Relaxed structures: NaLiAsPN4

In NaLiAsPN4, one N atom in 16 was replaced by C, O or S. All runs used one cell of 32 atoms, in which the atoms and the lattice relaxed.

C substituting for N in NaLiAsPN4 (I-4), 1 in 16, spin-polarized, relaxed in PBEsol:
32
Lattice="4.9505 -4.933 -0.035 4.9604 4.9429 -0.0091 -0.0271 4.9568 7.2243" pbc="T T T"
As 4.967 0.015 -0.016
As 9.877 0.021 -0.028
Li 7.416 2.471 -0.021
Li 2.493 2.534 0.076
N 5.747 -1.32 0.901
N 4.163 1.341 0.894
N 9.052 1.355 0.897
N 5.743 3.614 0.918
P 4.928 -2.46 1.773
Na 2.471 0.015 1.75
Na 7.419 0.012 1.826
P 4.95 2.472 1.798
N 3.812 -1.64 2.681
N 1.116 1.655 2.688
N 6.078 1.676 2.699
N 3.804 3.254 2.69
Li 4.926 0.003 3.544
Li 4.976 4.956 3.527
As 2.459 2.453 3.585
As 7.435 2.486 3.566
N 3.312 6.042 4.427
N 3.265 1.13 4.515
N 1.672 3.803 4.483
N 6.618 3.819 4.475
P 2.496 4.942 5.349
Na 4.923 2.527 5.358
P 7.403 4.945 5.394
Na 4.924 7.447 5.402
N 8.504 4.144 6.316
N 3.586 4.158 6.315
N 6.261 5.761 6.272
C 1.41 5.797 6.408

O substituting for N in NaLiAsPN4 (I-4), 1 in 16, spin-polarized, relaxed in PBEsol:
32
Lattice="4.9741 -4.8314 -0.0166 5.1101 4.9672 -0.0523 0.0177 4.8732 7.1199" pbc="T T T"
As 5.05 0.062 -0.028
Li 2.592 2.47 0.07
N 5.829 -1.281 0.886
N 4.228 1.343 0.923
N 9.232 1.469 0.886
N 5.813 3.644 0.904
Na 2.448 0.039 1.645
Na 7.55 0.07 1.738
P 4.986 -2.375 1.788
P 5.037 2.487 1.786
N 6.212 1.711 2.646
N 3.838 -1.553 2.657
N 1.154 1.676 2.717
N 3.888 3.241 2.705
Li 5.12 4.934 3.422
Li 4.997 0.072 3.47
As 7.595 2.552 3.455
As 2.522 2.472 3.602
N 3.503 6.011 4.245
N 6.734 3.858 4.351
N 1.749 3.861 4.492
N 3.29 1.129 4.555
Na 5.085 7.452 5.198
Na 5.129 2.411 5.311
P 2.71 4.981 5.252
P 7.503 4.953 5.309
N 3.768 4.119 6.157
N 6.371 5.776 6.181
O 1.816 5.891 6.157
N 8.507 4.091 6.292
Li 2.477 2.462 7.037
As 9.928 4.947 7.026

S substituting for N in NaLiAsPN4 (I-4), 1 in 16, spin-polarized, relaxed in PBEsol:
32
Lattice="5.0497 -4.8776 -0.0571 5.1819 5.0122 -0.0548 -0.0171 4.9453 7.2068" pbc="T T T"
As 5.152 0.034 -0.042
Li 2.786 2.754 0.513
N 4.346 1.314 0.927
N 9.341 1.469 0.889
N 5.891 -1.26 0.964
N 5.83 3.7 0.972
Na 2.491 0.011 1.65
P 5.022 -2.413 1.776
Na 7.644 0.138 1.83
P 5.106 2.484 1.794
N 3.888 -1.587 2.675
N 1.13 1.67 2.731
N 6.269 1.752 2.71
N 3.86 3.191 2.665
Li 5.237 5.03 3.299
Li 5.085 0.03 3.459
As 7.698 2.588 3.463
As 2.497 2.431 3.614
N 3.55 6.035 4.23
N 6.849 3.939 4.302
N 1.793 3.859 4.519
N 3.276 1.145 4.625
Na 5.036 2.639 4.905
P 2.799 4.965 5.226
Na 5.099 7.52 5.317
P 7.571 4.979 5.352
N 3.84 4.154 6.196
N 6.422 5.801 6.215
S 6.726 1.354 6.33
N 8.558 4.119 6.347
Li 2.635 2.417 6.988
As 10.005 5.016 7.078
